Relaxed structures: Cr3MnSe8

In Cr3MnSe8, every Cr atom was replaced by V, Mo or W. Each began in the structure of Cr3MnSe8, and the atoms and the lattice relaxed within its symmetry.

Cr3MnSe8 (R-3m), spin-polarized, unstable to distortion according to a learned potential, relaxed in r2SCAN+rVV10 (VASP):
{"group": "R-3m", "cell": {"a": 6.997, "c": 17.828}, "sites": [["Cr", "9e", 0, 0.5, 0], ["Mn", "3a", 0, 0, 0], ["Se", "6c", 0, 0, 0.2518], ["Se", "18h", 0.0023, 0.5012, 0.7478]]}

V3MnSe8 (R-3m), spin-polarized, not the ground state, relaxed in rev-vdW-DF2 (VASP):
{"group": "R-3m", "cell": {"a": 6.746, "c": 18.658}, "sites": [["Mn", "3a", 0, 0, 0], ["Se", "6c", 0, 0, 0.25], ["Se", "18h", 0.0036, 0.5018, 0.7487], ["V", "9e", 0, 0.5, 0]]}

Mo3MnSe8 (R-3m), spin-polarized, unstable to distortion according to a learned potential, relaxed in rev-vdW-DF2 (VASP):
{"group": "R-3m", "cell": {"a": 6.64, "c": 19.151}, "sites": [["Mn", "3a", 0, 0, 0], ["Mo", "9e", 0, 0.5, 0], ["Se", "6c", 0, 0, 0.2454], ["Se", "18h", 0.0108, 0.5054, 0.7524]]}

W3MnSe8 (R-3m), spin-polarized, unstable to distortion according to a learned potential, relaxed in rev-vdW-DF2 (VASP):
{"group": "R-3m", "cell": {"a": 6.672, "c": 19.137}, "sites": [["Mn", "3a", 0, 0, 0], ["Se", "6c", 0, 0, 0.2454], ["Se", "18h", 0.0096, 0.5048, 0.7521], ["W", "9e", 0, 0.5, 0]]}

Mo3MnSe8 (R-3m), held on the lattice of Cr3MnSe8, spin-polarized, relaxed in r2SCAN+rVV10 (VASP):
{"group": "R-3m", "cell": {"a": 6.998, "c": 17.826}, "sites": [["Mn", "3a", 0, 0, 0], ["Mo", "9e", 0, 0.5, 0], ["Se", "6c", 0, 0, 0.2451], ["Se", "18h", 0.0043, 0.5022, 0.7534]]}

Mo3MnSe8 (R-3m), held on the lattice of Cr3MnSe8, spin-polarized, relaxed in rev-vdW-DF2 (VASP):
{"group": "R-3m", "cell": {"a": 6.923, "c": 17.798}, "sites": [["Mn", "3a", 0, 0, 0], ["Mo", "9e", 0, 0.5, 0], ["Se", "6c", 0, 0, 0.2432], ["Se", "18h", 0.0095, 0.5048, 0.7537]]}
